Crystal record: Hf4Au2AlIn (P4/mmm)

Hf4Au2AlIn was derived from Ta2AuAl (Immm) by replacing Ta by Hf, then making a 1 + 1 superlattice of Al and In (001) planes.

How was it computed?
The geometry is from r2SCAN (VASP, 450 eV cutoff) under symmetry constraints. Single-point runs followed with the hybrid HSE06 (VASP). Values from PBEsol (VASP) and the machine-learned potential PET-OMat-S follow a separate relaxation.

Computing times, on virtual CPUs of a shared AMD EPYC server
Method | k-points | One run
r2SCAN (VASP) | 9×9×5 | not given
r2SCAN (GPAW) | 9×9×5 | 2.5 min on 8 CPUs
PBEsol (VASP) | 9×9×5 | not given
TPSS (VASP) | 9×9×5 | not given
HSE06 (VASP) | 8×8×6 | not given
PET-OMat-S | n/a | under 1 s on 1 CPU
One run is the wall time to compute the 8-atom cell from scratch, at fixed geometry with those k-points, plus any analysis of its bands, orbitals and charges, which differs between methods. HSE06 (VASP) takes its exact exchange from every second k-point along each axis.

HSE06 tends to make a metal's bands too wide and its moments too large, so a GGA is often nearer to measurement. The density of states is a broadened average over interpolated bands, and can be 20% or more from the value at the Fermi level itself. The k-mesh alone can make changes of about 3% in the density of states, so its trend here is hardly resolved.

Where are the atoms?
data_Hf4Au2AlIn
_symmetry_space_group_name_H-M 'P4/mmm'
_symmetry_Int_Tables_number 123
_cell_length_a 4.296
_cell_length_b 4.296
_cell_length_c 8.366
_cell_angle_alpha 90
_cell_angle_beta 90
_cell_angle_gamma 90
loop_
_atom_site_label
_atom_site_fract_x
_atom_site_fract_y
_atom_site_fract_z
In1 0 0 0
Al1 0.5 0.5 0.5
Hf1 0 0.5 0.2582
Au1 0.5 0.5 0
Au2 0 0 0.5

What does the calculation predict?
Formation energy (eV/atom): r2SCAN gives −0.391, PBEsol gives −0.400, PET-OMat-S gives −0.339
Volume per atom (Å³): r2SCAN gives 19.30, PBEsol gives 18.87, PET-OMat-S gives 19.61
Bulk modulus (GPa): PET-OMat-S gives 114
Density of states within 0.4 eV of E_F (states/eV per atom): r2SCAN gives 0.78, HSE06 gives 0.65, PBEsol gives 0.82

It has no band gap in r2SCAN, and the states at the Fermi level are mainly Hf d. It has none in HSE06 either.

What is known of its stability?
At 0 K, PET-OMat-S finds no imaginary vibration in a supercell of 32 atoms.